Relaxed structures from a DFT study of Au on In's site in InAs (F-43m)

They can include metastable forms and reference structures, such as a clean host or a free molecule. Learned potentials proposed many of the starting structures, and made any amorphous part.

A periodic cell (As27AuIn26), relaxed in r2SCAN+rVV10:
54
Lattice="9.1235 0 -9.1235 0 9.1235 -9.1235 9.1235 9.1235 0" pbc="T T T"
In 12.128 12.166 -18.198
As 10.563 10.562 -16.795
As 16.828 16.718 -16.811
As 13.682 13.694 -16.72
In 12.131 9.184 -15.23
In 9.167 12.169 -15.236
In 15.192 12.17 -15.194
As 10.655 7.6 -13.694
As 7.623 10.643 -13.699
As 13.686 10.627 -13.684
As 10.654 13.691 -13.69
As 16.711 13.696 -13.683
As 13.682 16.769 -13.687
In 6.074 6.111 -12.17
In 12.171 6.098 -12.16
In 9.134 9.121 -12.17
In 12.177 12.169 -12.176
In 9.129 15.207 -12.153
In 15.24 9.178 -12.137
In 18.201 12.174 -12.138
As 7.596 13.659 -10.652
As 13.684 13.698 -10.654
As 10.646 4.552 -10.648
As 7.605 7.607 -10.64
As 13.705 7.601 -10.65
As 4.543 10.641 -10.619
As 10.65 10.642 -10.648
As 16.802 10.568 -10.579
As 10.547 16.719 -10.556
In 15.237 12.169 -9.171
In 3.023 6.096 -9.116
In 9.123 6.077 -9.123
In 6.075 9.121 -9.11
In 12.173 9.118 -9.133
In 9.126 12.164 -9.12
In 6.106 15.215 -9.122
As 7.596 4.552 -7.601
As 4.545 7.604 -7.591
As 10.639 7.605 -7.607
As 7.598 10.643 -7.595
As 13.704 10.64 -7.628
As 10.656 13.658 -7.589
In 6.146 0.018 -6.141
In 3.056 3.027 -6.071
In 0.005 6.088 -6.088
In 6.081 6.098 -6.08
In 12.171 6.105 -6.078
In 9.113 9.118 -6.072
As 4.563 4.552 -4.56
As 7.596 7.596 -4.546
As 10.621 10.644 -4.547
In 2.979 0.022 -2.98
In 6.073 3.029 -3.046
Au -0.002 0.001 -0.001

A periodic cell (As27AuIn26, atomic moments summing to 1.2 μB), relaxed in r2SCAN+rVV10:
54
Lattice="9.1235 0 -9.1235 0 9.1235 -9.1235 9.1235 9.1235 0" pbc="T T T"
In 12.15 12.122 -18.217
As 10.617 10.532 -16.75
As 16.77 16.813 -16.782
As 13.689 13.682 -16.734
In 9.113 6.136 -15.219
In 12.176 9.145 -15.193
In 9.157 12.123 -15.218
In 15.211 12.174 -15.208
In 12.161 15.193 -15.211
As 10.653 7.603 -13.674
As 7.604 10.646 -13.672
As 13.685 10.66 -13.685
As 10.639 13.682 -13.681
As 16.735 13.681 -13.686
As 13.687 16.703 -13.683
In 6.089 6.069 -12.153
In 12.153 6.068 -12.152
In 9.124 9.121 -12.157
In 15.188 9.133 -12.184
In 12.161 12.173 -12.159
As 13.672 7.6 -10.652
As 10.64 4.52 -10.635
As 7.609 7.589 -10.637
As 16.745 10.524 -10.628
As 4.575 10.644 -10.642
As 10.638 10.648 -10.638
As 7.609 13.715 -10.639
As 13.682 13.68 -10.631
As 10.586 16.812 -10.601
Au 9.125 0.063 -9.122
In 3.023 6.137 -9.127
In 9.124 6.059 -9.122
In 15.22 6.129 -9.113
In 6.09 9.121 -9.121
In 12.157 9.12 -9.125
In 15.227 12.121 -9.134
In 9.122 12.185 -9.123
As 7.613 4.519 -7.605
As 4.573 7.603 -7.592
As 10.638 7.588 -7.607
As 7.608 10.647 -7.607
As 13.669 10.643 -7.601
As 10.635 13.715 -7.609
In 6.084 0.022 -6.079
In 3.034 3.074 -6.088
In 6.095 6.067 -6.093
In 9.122 9.12 -6.088
As 4.563 4.563 -4.56
As 7.595 7.599 -4.573
As 10.645 10.644 -4.577
In 3.042 0.022 -3.039
In 6.093 3.068 -3.03
In 9.138 6.127 -3.03
In 9.108 12.123 -3.022

A periodic cell (As27AuIn26, charge +2), relaxed in r2SCAN+rVV10:
54
Lattice="9.1235 0 -9.1235 0 9.1235 -9.1235 9.1235 9.1235 0" pbc="T T T"
As 16.756 16.847 -16.787
As 10.63 10.464 -16.737
As 13.686 13.673 -16.742
In 9.124 6.155 -15.22
In 9.13 12.105 -15.209
As 10.649 7.596 -13.661
As 7.592 10.628 -13.661
As 13.682 10.672 -13.687
As 10.629 13.671 -13.681
As 16.728 13.671 -13.7
As 13.676 16.67 -13.691
In 12.139 12.167 -12.153
In 15.209 15.183 -12.155
In 9.113 9.113 -12.145
As 13.636 7.59 -10.666
As 16.718 10.453 -10.655
As 4.586 10.629 -10.653
As 10.622 4.485 -10.632
As 7.604 7.565 -10.643
As 10.62 10.641 -10.642
As 7.601 13.724 -10.647
As 13.67 13.666 -10.638
As 10.583 16.847 -10.614
Au 9.119 0.074 -9.127
In 9.118 6.048 -9.13
In 15.202 6.149 -9.143
In 3.022 6.155 -9.116
In 6.102 9.113 -9.133
In 12.126 9.113 -9.133
In 3.035 12.106 -9.12
In 15.206 12.1 -9.121
In 9.107 12.19 -9.139
As 7.617 4.485 -7.624
As 4.587 7.595 -7.598
As 10.626 7.567 -7.619
As 7.603 10.644 -7.625
As 13.636 10.626 -7.61
As 10.615 13.722 -7.629
In 6.045 0.045 -6.06
In 6.091 6.039 -6.109
In 12.144 6.062 -6.102
In 9.112 9.114 -6.12
In 6.091 12.17 -6.106
In 12.138 12.212 -6.107
In 3.083 9.112 -6.04
As 4.55 4.55 -4.575
As 7.581 7.589 -4.608
As 10.635 10.628 -4.609
In 3.061 0.049 -3.077
In 6.025 9.093 -3.1
In 6.085 3.084 -3.039
In 3.014 6.039 -3.034
In 9.11 6.148 -3.047
In 9.118 12.104 -3.043

A periodic cell (As27AuIn26, charge -2), relaxed in r2SCAN+rVV10:
54
Lattice="9.1235 0 -9.1235 0 9.1235 -9.1235 9.1235 9.1235 0" pbc="T T T"
In 12.115 12.113 -18.211
In 15.226 15.233 -18.191
As 10.541 10.558 -16.831
As 13.665 13.66 -16.752
As 16.76 16.784 -16.776
In 12.103 9.177 -15.27
In 9.16 12.112 -15.258
In 15.175 12.16 -15.199
In 12.157 15.169 -15.211
In 18.177 15.23 -15.243
In 15.212 18.192 -15.226
As 10.629 7.597 -13.72
As 7.582 10.642 -13.706
As 13.67 10.601 -13.701
As 10.615 13.661 -13.704
As 16.727 13.661 -13.689
As 13.674 16.695 -13.692
In 12.152 6.106 -12.165
In 9.114 9.123 -12.19
In 12.171 12.16 -12.197
In 15.199 15.176 -12.174
In 15.241 9.184 -12.127
In 18.193 12.119 -12.133
In 9.178 15.234 -12.14
In 12.14 18.19 -12.15
As 10.644 4.541 -10.662
As 7.596 7.591 -10.653
As 4.543 10.642 -10.664
As 10.637 10.64 -10.653
As 13.7 7.6 -10.645
As 16.799 10.567 -10.57
As 7.598 13.71 -10.647
As 13.681 13.661 -10.646
As 10.587 16.786 -10.601
In 15.235 12.121 -9.177
In 12.13 15.231 -9.194
In 9.118 6.052 -9.13
In 6.059 9.122 -9.132
In 12.174 9.122 -9.125
In 9.118 12.182 -9.128
Au 9.102 18.202 -9.131
As 7.585 4.541 -7.603
As 4.531 7.596 -7.617
As 10.636 7.59 -7.609
As 7.595 10.638 -7.608
As 13.689 10.645 -7.598
As 10.638 13.708 -7.611
In 6.084 6.106 -6.093
In 9.121 9.121 -6.069
In 12.152 12.175 -6.093
As 4.556 4.574 -4.567
As 10.649 10.643 -4.554
As 7.601 7.601 -4.543
In 6.085 3.053 -3.038

A periodic cell (As27AuIn26, charge -1, atomic moments summing to 0.6 μB), relaxed in r2SCAN+rVV10:
54
Lattice="9.1235 0 -9.1235 0 9.1235 -9.1235 9.1235 9.1235 0" pbc="T T T"
In 12.128 12.152 -18.195
In 15.232 15.218 -18.226
As 10.568 10.575 -16.795
As 16.811 16.74 -16.801
As 13.682 13.69 -16.727
In 6.138 9.118 -15.256
In 12.129 9.185 -15.236
In 9.171 12.154 -15.237
In 15.191 12.171 -15.191
In 12.172 15.215 -15.2
In 18.234 15.217 -15.22
As 10.652 7.602 -13.7
As 7.614 10.647 -13.699
As 13.685 10.625 -13.684
As 10.646 13.689 -13.69
As 16.72 13.693 -13.683
As 13.682 16.757 -13.687
In 6.073 6.097 -12.171
In 12.167 6.097 -12.159
In 9.131 9.121 -12.176
In 6.078 12.155 -12.165
In 12.179 12.172 -12.178
In 15.243 9.182 -12.13
In 18.199 12.159 -12.134
In 9.145 15.217 -12.145
In 12.111 18.244 -12.113
As 10.649 4.552 -10.649
As 7.604 7.606 -10.641
As 13.708 7.601 -10.648
As 4.543 10.646 -10.63
As 10.651 10.643 -10.649
As 16.798 10.581 -10.579
As 7.6 13.674 -10.649
As 13.685 13.694 -10.646
As 10.563 16.741 -10.566
In 15.239 12.156 -9.172
Au 9.122 0.008 -9.124
In 9.123 6.069 -9.123
In 6.068 9.12 -9.114
In 12.18 9.12 -9.13
In 9.126 12.165 -9.12
In 12.142 15.221 -9.135
As 7.596 4.552 -7.598
As 4.542 7.603 -7.593
As 10.641 7.604 -7.607
As 7.596 10.642 -7.595
As 13.704 10.645 -7.616
As 10.652 13.672 -7.593
In 3.051 3.03 -6.075
In 6.085 6.097 -6.081
In 9.118 9.119 -6.068
As 4.563 4.559 -4.56
As 7.598 7.601 -4.542
As 10.631 10.648 -4.547

A periodic cell (As27AuIn26, charge +1, atomic moments summing to 0.6 μB), relaxed in r2SCAN+rVV10:
54
Lattice="9.1235 0 -9.1235 0 9.1235 -9.1235 9.1235 9.1235 0" pbc="T T T"
In 12.151 12.147 -18.212
As 10.605 10.531 -16.757
As 16.792 16.786 -16.789
As 13.69 13.69 -16.72
In 9.134 6.125 -15.208
In 12.173 9.158 -15.191
In 9.157 12.149 -15.216
In 15.209 12.176 -15.204
As 10.661 7.603 -13.67
As 7.617 10.645 -13.673
As 13.689 10.658 -13.678
As 10.65 13.689 -13.68
As 16.727 13.688 -13.682
As 13.687 16.727 -13.682
In 6.088 6.095 -12.155
In 9.132 9.124 -12.154
In 15.205 9.153 -12.17
In 12.165 12.176 -12.158
In 9.115 3.03 -12.141
In 12.169 6.082 -12.15
As 10.644 4.535 -10.628
As 7.609 7.6 -10.635
As 13.686 7.606 -10.647
As 16.77 10.526 -10.605
As 4.57 10.644 -10.626
As 10.645 10.647 -10.64
As 7.611 13.695 -10.636
As 13.686 13.688 -10.639
As 10.573 16.787 -10.584
Au 9.132 0.038 -9.115
In 6.107 3.027 -9.129
In 3.029 6.13 -9.108
In 9.126 6.081 -9.119
In 15.223 6.122 -9.123
In 6.091 9.125 -9.111
In 12.161 9.125 -9.126
In 9.128 12.178 -9.117
As 7.616 4.536 -7.601
As 4.571 7.605 -7.585
As 10.641 7.601 -7.604
As 7.606 10.648 -7.599
As 13.68 10.642 -7.609
As 10.645 13.694 -7.599
In 6.104 0.041 -6.091
In 3.048 3.066 -6.076
In 6.092 6.082 -6.079
In 12.165 6.094 -6.083
In 9.121 9.126 -6.083
As 4.568 4.557 -4.553
As 7.598 7.603 -4.563
As 10.638 10.645 -4.566
In 3.031 0.043 -3.021
In 6.092 3.062 -3.029
In 9.128 6.117 -3.03

A periodic cell (As64AuIn63, atomic moments summing to 1.2 μB), relaxed in r2SCAN+rVV10:
128
Lattice="-12.1647 0 12.1647 0 12.1647 12.1647 -12.1647 12.1647 0" pbc="T T T"
In -3.026 0.01 3.028
In -9.134 6.106 3.031
In -3.028 6.055 3.026
In -12.178 9.178 3.02
As -4.562 4.559 4.561
As -7.603 7.606 4.562
As -10.633 10.647 4.564
As -13.679 13.685 4.564
In -6.083 0.013 6.082
In -3.035 3.049 6.084
In -12.168 6.087 6.083
In -6.084 6.085 6.081
In -15.201 9.125 6.089
In -9.127 9.12 6.087
In -12.159 12.161 6.082
In -6.083 12.16 6.081
As -7.604 4.559 7.602
As -10.642 7.593 7.612
As -4.564 7.606 7.601
As -13.68 10.644 7.609
As -7.605 10.64 7.602
As -16.723 13.69 7.607
As -10.643 13.687 7.604
As -13.684 16.735 7.61
In -9.139 0.01 9.137
In -6.082 3.049 9.13
In -9.14 6.055 9.136
In -3.034 6.103 9.13
In -18.242 9.126 9.13
In -12.164 9.116 9.129
In -6.091 9.119 9.124
In -15.202 12.165 9.127
In -9.122 12.165 9.122
In -12.161 15.211 9.127
In -6.083 15.208 9.124
As -13.68 7.59 10.649
As -7.615 7.591 10.641
As -16.72 10.644 10.65
As -10.644 10.644 10.643
As -4.566 10.647 10.628
As -13.683 13.689 10.646
As -7.606 13.687 10.644
As -16.719 16.734 10.645
As -10.649 16.739 10.649
As -13.683 19.798 10.645
As -10.655 4.513 10.652
As -19.767 13.683 10.651
Au -12.165 0.081 12.164
In -18.247 6.087 12.164
In -12.166 6.054 12.164
In -6.083 6.086 12.164
In -15.2 9.116 12.166
In -9.13 9.117 12.164
In -21.313 9.179 12.155
In -3.016 9.18 12.17
In -18.247 12.16 12.171
In -12.164 12.164 12.165
In -6.082 12.162 12.157
In -21.314 15.158 12.197
In -15.203 15.211 12.168
In -9.127 15.212 12.162
In -12.165 18.276 12.165
As -13.622 22.899 13.626
As -13.676 4.513 13.675
As -16.717 7.593 13.688
As -10.649 7.589 13.68
As -19.766 10.647 13.697
As -13.686 10.644 13.686
As -7.609 10.645 13.679
As -22.827 13.567 13.671
As -16.725 13.687 13.686
As -10.646 13.689 13.683
As -4.563 13.684 13.68
As -19.77 16.716 13.685
As -13.681 16.739 13.68
As -7.612 16.737 13.684
As -16.715 19.786 13.678
As -10.649 19.802 13.683
In -18.243 9.12 15.203
In -12.165 9.117 15.2
In -6.085 9.128 15.2
In -21.266 12.186 15.229
In -15.207 12.165 15.207
In -9.127 12.166 15.202
In -24.295 15.16 15.183
In -18.241 15.21 15.211
In -12.168 15.212 15.204
In -6.086 15.214 15.197
In -21.288 18.242 15.205
In -15.2 18.262 15.202
As -13.687 7.591 16.715
As -16.727 10.64 16.725
As -10.65 10.645 16.721
As -19.748 13.697 16.746
As -13.686 13.688 16.724
As -7.607 13.691 16.723
As -22.807 16.717 16.725
As -16.718 16.738 16.724
As -10.646 16.738 16.718
As -19.766 19.766 16.727
As -13.68 19.784 16.719
As -16.721 22.806 16.724
In -12.164 6.086 18.246
In -15.205 9.118 18.238
In -9.128 9.127 18.243
In -12.172 12.162 18.248
In -15.207 15.209 18.246
In -9.133 15.215 18.243
In -18.245 18.248 18.249
In -21.282 15.21 18.254
As -16.747 13.694 19.747
As -13.701 10.646 19.762
As -10.65 13.686 19.765
As -19.769 16.738 19.777
As -13.683 16.719 19.77
As -22.815 19.784 19.778
As -16.724 19.764 19.772
As -19.771 22.806 19.773
In -12.156 9.178 21.309
In -15.227 12.187 21.265
In -12.2 15.159 21.31
In -15.203 18.238 21.291
In -21.291 18.262 21.295
As -13.667 13.572 22.824
As -16.723 16.718 22.812
As -19.777 19.786 22.816
As -22.871 22.898 22.869
In -15.181 15.157 24.297

A periodic cell (As64AuIn63, charge -1, atomic moments summing to 0.6 μB), relaxed in r2SCAN+rVV10:
128
Lattice="-12.1647 0 12.1647 0 12.1647 12.1647 -12.1647 12.1647 0" pbc="T T T"
In -9.123 6.08 3.041
As -10.637 10.647 4.538
As -13.666 13.688 4.534
As -4.558 4.56 4.559
As -7.603 7.602 4.563
In -6.082 0.008 6.083
In -12.164 6.086 6.084
In -6.082 6.082 6.083
In -15.203 9.13 6.074
In -9.129 9.137 6.072
In -12.157 12.161 6.059
In -15.193 15.194 6.064
As -7.606 4.56 7.607
As -10.635 7.604 7.601
As -4.56 7.602 7.604
As -13.679 10.648 7.599
As -7.598 10.64 7.602
As -16.725 13.692 7.606
As -10.642 13.685 7.593
As -13.69 16.721 7.598
In -9.134 6.075 9.135
In -18.258 9.131 9.128
In -12.165 9.12 9.122
In -6.066 9.138 9.132
In -15.206 12.162 9.124
In -9.117 12.169 9.118
In -18.269 15.192 9.138
In -12.159 15.207 9.118
In -15.204 18.245 9.126
As -10.648 4.543 10.647
As -13.686 7.598 10.644
As -7.6 7.605 10.636
As -10.64 10.645 10.641
As -4.532 10.647 10.64
As -13.685 13.689 10.645
As -7.59 13.684 10.643
As -16.733 16.72 10.641
As -10.643 16.73 10.645
As -13.689 19.766 10.639
As -16.732 10.649 10.651
As -19.8 13.686 10.665
Au -12.164 0.018 12.166
In -18.246 6.087 12.166
In -12.165 6.065 12.165
In -6.084 6.085 12.164
In -15.209 9.12 12.165
In -9.121 9.12 12.165
In -18.273 12.16 12.174
In -12.165 12.164 12.165
In -6.056 12.16 12.158
In -21.328 15.191 12.22
In -15.212 15.207 12.171
In -9.116 15.207 12.16
In -12.163 18.262 12.166
In -15.176 21.305 12.184
As -22.877 13.623 13.625
As -13.592 22.825 13.6
As -13.683 4.543 13.683
As -16.73 7.605 13.695
As -10.644 7.598 13.685
As -19.796 10.648 13.693
As -13.689 10.645 13.689
As -7.598 10.648 13.679
As -16.738 13.685 13.688
As -10.644 13.69 13.686
As -4.528 13.686 13.666
As -19.766 16.735 13.685
As -13.685 16.73 13.686
As -7.595 16.72 13.69
As -16.724 19.768 13.68
As -10.638 19.767 13.693
In -15.138 24.314 15.143
In -15.195 6.075 15.195
In -18.261 9.138 15.2
In -12.164 9.12 15.209
In -6.071 9.13 15.203
In -21.323 12.223 15.175
In -15.212 12.169 15.213
In -9.123 12.162 15.206
In -24.275 15.194 15.172
In -18.258 15.21 15.214
In -12.17 15.207 15.213
In -6.059 15.192 15.192
In -21.28 18.252 15.214
In -15.208 18.253 15.21
In -12.182 21.303 15.185
As -13.694 7.605 16.729
As -16.729 10.64 16.73
As -10.65 10.648 16.731
As -19.766 13.677 16.729
As -13.687 13.685 16.738
As -7.604 13.692 16.724
As -22.809 16.737 16.731
As -16.726 16.727 16.727
As -10.639 16.721 16.734
As -19.761 19.784 16.732
As -13.68 19.768 16.728
As -16.706 22.828 16.707
In -12.166 6.085 18.246
In -18.247 12.173 18.248
In -21.28 15.211 18.237
In -18.247 18.25 18.248
In -15.199 9.137 18.26
In -9.126 9.13 18.257
In -12.172 12.161 18.272
In -15.213 15.21 18.259
In -9.135 15.193 18.267
As -13.69 10.646 19.794
As -16.726 13.676 19.768
As -10.663 13.688 19.797
As -19.767 16.727 19.769
As -13.685 16.737 19.765
As -22.813 19.766 19.766
As -16.733 19.784 19.764
As -19.787 22.828 19.787
In -15.169 12.221 21.321
In -18.234 15.21 21.281
In -12.22 15.193 21.324
In -21.284 18.254 21.287
In -15.214 18.252 21.281
In -24.31 21.301 21.31
In -21.355 24.315 21.352
As -16.728 16.735 22.811
As -19.77 19.771 22.816
As -13.616 13.621 22.871
As -22.902 22.825 22.894
In -15.166 15.19 24.273
In -21.317 21.307 24.312

A periodic cell (As64AuIn63, charge -2), relaxed in r2SCAN+rVV10:
128
Lattice="-12.1647 0 12.1647 0 12.1647 12.1647 -12.1647 12.1647 0" pbc="T T T"
As -10.654 10.646 4.531
As -13.694 13.684 4.538
As -4.563 4.566 4.562
As -7.607 7.61 4.558
In -6.083 6.093 6.082
In -9.141 9.143 6.066
In -12.171 12.164 6.054
In -15.197 15.199 6.071
As -7.602 4.566 7.602
As -10.642 7.604 7.598
As -4.559 7.611 7.606
As -13.687 10.643 7.596
As -7.603 10.642 7.6
As -16.728 13.689 7.601
As -10.651 13.681 7.595
As -13.69 16.73 7.603
In -9.136 6.075 9.132
In -12.17 9.119 9.12
In -6.07 9.143 9.137
In -15.21 12.16 9.12
In -9.122 12.169 9.119
In -18.258 15.199 9.132
In -12.162 15.209 9.119
In -15.192 18.266 9.138
As -10.642 4.539 10.64
As -13.684 7.594 10.645
As -7.602 7.604 10.639
As -16.732 10.643 10.642
As -10.645 10.642 10.643
As -19.79 13.685 10.636
As -13.687 13.685 10.642
As -7.598 13.681 10.648
As -16.727 16.73 10.639
As -10.647 16.732 10.645
As -13.683 19.797 10.648
As -4.536 10.646 10.651
In -12.166 6.051 12.163
In -15.209 9.119 12.159
In -9.123 9.12 12.168
In -18.274 12.164 12.158
In -12.165 12.165 12.164
In -6.058 12.165 12.169
In -21.329 15.162 12.211
In -15.21 15.209 12.167
In -9.121 15.21 12.161
In -18.253 18.242 12.169
In -12.165 18.273 12.165
In -15.176 21.32 12.224
Au -12.175 24.302 12.165
As -22.892 13.616 13.601
As -13.637 22.872 13.631
As -13.69 4.539 13.687
As -16.731 7.604 13.687
As -10.649 7.594 13.681
As -19.797 10.646 13.676
As -13.686 10.642 13.685
As -7.599 10.644 13.685
As -16.733 13.681 13.68
As -10.644 13.686 13.686
As -4.541 13.686 13.692
As -19.773 16.719 13.675
As -13.684 16.732 13.684
As -7.604 16.73 13.689
As -16.735 19.759 13.682
As -10.648 19.797 13.681
In -15.197 6.075 15.194
In -18.263 9.143 15.189
In -12.162 9.12 15.208
In -21.34 12.219 15.153
In -15.209 12.168 15.208
In -9.122 12.162 15.209
In -24.283 15.161 15.163
In -18.261 15.202 15.206
In -12.168 15.21 15.209
In -6.073 15.199 15.196
In -21.291 18.23 15.204
In -15.215 18.249 15.212
In -9.139 18.265 15.191
In -18.247 21.277 15.21
In -12.227 21.321 15.169
In -15.184 24.271 15.18
As -13.69 7.604 16.729
As -16.729 10.642 16.727
As -10.645 10.644 16.731
As -19.777 13.67 16.717
As -13.681 13.681 16.732
As -7.603 13.69 16.727
As -22.821 16.719 16.721
As -16.728 16.713 16.725
As -10.64 16.73 16.727
As -19.773 19.756 16.723
As -13.684 19.76 16.73
As -16.737 22.803 16.734
In -18.25 12.177 18.244
In -6.084 12.161 18.247
In -21.289 15.202 18.232
In -24.324 18.243 18.242
In -18.249 18.237 18.246
In -12.174 18.243 18.249
In -21.285 21.278 18.25
In -15.212 21.277 18.242
In -15.192 9.143 18.261
In -12.161 12.165 18.274
In -15.21 15.203 18.258
In -9.135 15.199 18.258
As -13.679 10.646 19.796
As -16.724 13.671 19.771
As -10.638 13.685 19.79
As -19.77 16.713 19.765
As -13.677 16.719 19.77
As -22.814 19.76 19.762
As -16.725 19.756 19.769
As -19.762 22.804 19.76
In -15.162 12.22 21.334
In -18.237 15.203 21.284
In -12.215 15.162 21.328
In -21.283 18.249 21.279
In -15.207 18.23 21.287
In -24.27 21.322 21.323
In -18.251 21.277 21.282
In -21.316 24.271 21.315
As -16.725 16.72 22.817
As -19.764 19.76 22.81
As -13.609 13.616 22.887
As -22.867 22.875 22.864
In -15.169 15.164 24.279
In -18.245 18.244 24.321
In -21.324 21.322 24.266

A periodic cell (As27AuIn26, charge +2), relaxed in HSE06:
54
Lattice="9.1235 0 -9.1235 0 9.1235 -9.1235 9.1235 9.1235 0" pbc="T T T"
As 16.752 16.849 -16.782
As 10.644 10.455 -16.721
As 13.685 13.675 -16.74
In 9.133 6.152 -15.219
In 9.126 12.107 -15.209
As 10.648 7.594 -13.656
As 7.595 10.63 -13.658
As 13.679 10.678 -13.689
As 10.631 13.674 -13.681
As 16.726 13.673 -13.7
As 13.676 16.676 -13.691
In 12.138 12.167 -12.152
In 15.211 15.189 -12.155
In 9.115 9.112 -12.144
As 13.633 7.588 -10.665
As 16.701 10.44 -10.673
As 10.621 4.487 -10.633
As 7.605 7.569 -10.642
As 4.589 10.628 -10.65
As 10.62 10.645 -10.642
As 7.602 13.722 -10.646
As 13.67 13.671 -10.64
As 10.586 16.849 -10.619
In 15.202 6.146 -9.15
Au 9.118 0.092 -9.128
In 9.117 6.048 -9.131
In 3.022 6.152 -9.105
In 6.104 9.112 -9.131
In 12.124 9.111 -9.136
In 3.035 12.107 -9.125
In 15.205 12.102 -9.117
In 9.108 12.188 -9.137
As 7.616 4.487 -7.624
As 4.592 7.594 -7.599
As 10.625 7.57 -7.62
As 7.604 10.645 -7.624
As 13.635 10.625 -7.613
As 10.617 13.719 -7.627
In 6.043 0.06 -6.057
In 6.088 6.034 -6.107
In 12.143 6.066 -6.103
In 9.11 9.113 -6.121
In 6.093 12.168 -6.108
In 12.14 12.208 -6.106
In 3.092 9.098 -6.031
As 4.551 4.545 -4.573
As 7.581 7.587 -4.612
As 10.633 10.629 -4.611
In 3.063 0.063 -3.08
In 6.01 9.078 -3.114
In 6.086 3.082 -3.037
In 3.017 6.034 -3.037
In 9.102 6.144 -3.049
In 9.122 12.105 -3.045

A periodic cell (As27AuIn26, charge +1, net moment 1 μB), relaxed in HSE06:
54
Lattice="9.1235 0 -9.1235 0 9.1235 -9.1235 9.1235 9.1235 0" pbc="T T T"
In 12.151 12.149 -18.212
As 16.789 16.782 -16.787
As 10.618 10.533 -16.741
As 13.694 13.695 -16.721
In 9.144 6.123 -15.206
In 12.179 9.15 -15.185
In 9.159 12.152 -15.213
In 15.211 12.176 -15.205
As 10.661 7.605 -13.667
As 7.623 10.647 -13.671
As 13.69 10.662 -13.678
As 10.652 13.694 -13.675
As 16.727 13.691 -13.683
As 13.688 16.728 -13.681
In 6.09 6.095 -12.152
In 12.165 6.076 -12.151
In 9.134 9.124 -12.15
In 15.196 9.14 -12.178
In 12.165 12.175 -12.157
In 9.119 3.03 -12.143
As 10.644 4.535 -10.626
As 7.611 7.6 -10.633
As 13.68 7.604 -10.649
As 16.756 10.525 -10.621
As 4.571 10.644 -10.621
As 10.645 10.651 -10.638
As 7.608 13.691 -10.639
As 13.685 13.69 -10.638
As 10.574 16.781 -10.589
Au 9.134 0.057 -9.114
In 6.106 3.027 -9.124
In 3.03 6.128 -9.098
In 9.127 6.078 -9.118
In 15.221 6.119 -9.133
In 6.095 9.123 -9.11
In 12.159 9.123 -9.128
In 9.126 12.176 -9.118
As 7.619 4.535 -7.601
As 4.574 7.608 -7.585
As 10.642 7.601 -7.604
As 13.678 10.642 -7.611
As 7.607 10.651 -7.599
As 10.645 13.691 -7.599
In 6.103 0.054 -6.088
In 3.049 3.065 -6.075
In 6.091 6.077 -6.083
In 12.163 6.094 -6.084
In 9.119 9.123 -6.087
As 4.569 4.558 -4.554
As 7.595 7.602 -4.569
As 10.636 10.645 -4.57
In 3.031 0.054 -3.022
In 6.088 3.058 -3.032
In 9.116 6.115 -3.035

A periodic cell (As27AuIn26, charge -1, net moment 1 μB), relaxed in HSE06:
54
Lattice="9.1235 0 -9.1235 0 9.1235 -9.1235 9.1235 9.1235 0" pbc="T T T"
In 12.128 12.152 -18.195
In 15.232 15.218 -18.226
As 10.568 10.575 -16.795
As 16.811 16.74 -16.801
As 13.682 13.69 -16.727
In 6.138 9.118 -15.256
In 12.129 9.185 -15.236
In 9.171 12.154 -15.237
In 15.191 12.171 -15.191
In 12.172 15.215 -15.2
In 18.234 15.217 -15.22
As 10.652 7.602 -13.7
As 7.614 10.647 -13.699
As 13.685 10.625 -13.684
As 10.646 13.689 -13.69
As 16.72 13.693 -13.683
As 13.682 16.757 -13.687
In 6.073 6.097 -12.171
In 12.167 6.097 -12.159
In 9.131 9.121 -12.176
In 6.078 12.155 -12.165
In 12.179 12.172 -12.178
In 15.243 9.182 -12.13
In 18.199 12.159 -12.134
In 9.145 15.217 -12.145
In 12.111 18.244 -12.113
As 10.649 4.552 -10.649
As 7.604 7.606 -10.641
As 13.708 7.601 -10.648
As 4.543 10.646 -10.63
As 10.651 10.643 -10.649
As 16.798 10.581 -10.579
As 7.6 13.674 -10.649
As 13.685 13.694 -10.646
As 10.563 16.741 -10.566
In 15.239 12.156 -9.172
Au 9.122 0.008 -9.124
In 9.123 6.069 -9.123
In 6.068 9.12 -9.114
In 12.18 9.12 -9.13
In 9.126 12.165 -9.12
In 12.142 15.221 -9.135
As 7.596 4.552 -7.598
As 4.542 7.603 -7.593
As 10.641 7.604 -7.607
As 7.596 10.642 -7.595
As 13.704 10.645 -7.616
As 10.652 13.672 -7.593
In 3.051 3.03 -6.075
In 6.085 6.097 -6.081
In 9.118 9.119 -6.068
As 4.563 4.559 -4.56
As 7.598 7.601 -4.542
As 10.631 10.648 -4.547

A periodic cell (As27AuIn26, charge -2), relaxed in HSE06:
54
Lattice="9.1235 0 -9.1235 0 9.1235 -9.1235 9.1235 9.1235 0" pbc="T T T"
In 12.115 12.113 -18.211
In 15.226 15.233 -18.191
As 10.541 10.558 -16.831
As 13.665 13.66 -16.752
As 16.76 16.784 -16.776
In 12.103 9.177 -15.27
In 9.16 12.112 -15.258
In 15.175 12.16 -15.199
In 12.157 15.169 -15.211
In 18.177 15.23 -15.243
In 15.212 18.192 -15.226
As 10.629 7.597 -13.72
As 7.582 10.642 -13.706
As 13.67 10.601 -13.701
As 10.615 13.661 -13.704
As 16.727 13.661 -13.689
As 13.674 16.695 -13.692
In 12.152 6.106 -12.165
In 9.114 9.123 -12.19
In 12.171 12.16 -12.197
In 15.199 15.176 -12.174
In 15.241 9.184 -12.127
In 18.193 12.119 -12.133
In 9.178 15.234 -12.14
In 12.14 18.19 -12.15
As 10.644 4.541 -10.662
As 7.596 7.591 -10.653
As 4.543 10.642 -10.664
As 10.637 10.64 -10.653
As 13.7 7.6 -10.645
As 16.799 10.567 -10.57
As 7.598 13.71 -10.647
As 13.681 13.661 -10.646
As 10.587 16.786 -10.601
In 15.235 12.121 -9.177
In 12.13 15.231 -9.194
In 9.118 6.052 -9.13
In 6.059 9.122 -9.132
In 12.174 9.122 -9.125
In 9.118 12.182 -9.128
Au 9.102 18.202 -9.131
As 7.585 4.541 -7.603
As 4.531 7.596 -7.617
As 10.636 7.59 -7.609
As 7.595 10.638 -7.608
As 13.689 10.645 -7.598
As 10.638 13.708 -7.611
In 6.084 6.106 -6.093
In 9.121 9.121 -6.069
In 12.152 12.175 -6.093
As 4.556 4.574 -4.567
As 10.649 10.643 -4.554
As 7.601 7.601 -4.543
In 6.085 3.053 -3.038
